Crystal record: Ca4PbBi2O2 (Pmm2)

Ca4PbBi2O2 was built from Sr5Bi2O2 (P4/mmm) by replacing 80% of the Sr by Ca in an ordered pattern, then replacing Sr by Pb.

r2SCAN: meta-GGA DFT (VASP), gave the structure
HSE06: hybrid DFT (VASP), at the r2SCAN geometry
PBEsol: plane-wave DFT (VASP), relaxed for itself

Computing times, on virtual CPUs of a shared Intel Xeon server
Method | k-points | One run
r2SCAN (VASP) | 5×5×3 | 5.6 min on 1 CPU
PBEsol (VASP) | 5×5×3 | 2.8 min on 1 CPU
LAK (VASP) | 5×5×3 | 3.6 min on 2 CPUs
HLE17 (VASP) | 5×5×3 | 47 min on 1 CPU
TPSSh (VASP) | 3×3×2 | 2 min on 16 CPUs
HSE06 (VASP) | 3×3×2 | 1.9 min on 16 CPUs
One run is the wall time to compute the 9-atom cell from scratch, at fixed geometry with those k-points, plus any analysis of its bands, orbitals and charges, which differs between methods.

Spin-orbit coupling is left out of the properties listed below, though the crystal holds Bi and Pb.

data_Ca4PbBi2O2
_symmetry_space_group_name_H-M 'Pmm2'
_symmetry_Int_Tables_number 25
_cell_length_a 4.68
_cell_length_b 4.967
_cell_length_c 9.706
_cell_angle_alpha 90
_cell_angle_beta 90
_cell_angle_gamma 90
loop_
_atom_site_label
_atom_site_fract_x
_atom_site_fract_y
_atom_site_fract_z
O1 0 0 0.767
O2 0 0 0.2374
Ca1 0 0 0.0004
Ca2 0.5 0 0.7217
Ca3 0.5 0 0.2784
Pb1 0 0.5 0.7212
Ca4 0 0.5 0.2633
Bi1 0.5 0.5 0.0135
Bi2 0.5 0.5 0.4971

Method | Band gap (eV) | Formation energy (eV/atom) | Volume per atom (Å³) | Harmonic-mean electron mass (m_e)
r2SCAN | 0.84 | −1.695 | 25.07 | 0.261
HSE06 | 0.97 | n/a | n/a | n/a
PBEsol | 0.54 | −1.561 | 24.40 | 0.234

In r2SCAN the gap is indirect; the valence edge is mainly Bi p and Pb s.

At 0 K, r2SCAN finds a vibration that is very soft or unstable, though local-orbital AM05 in the program SIESTA finds no imaginary vibration at the zone centre.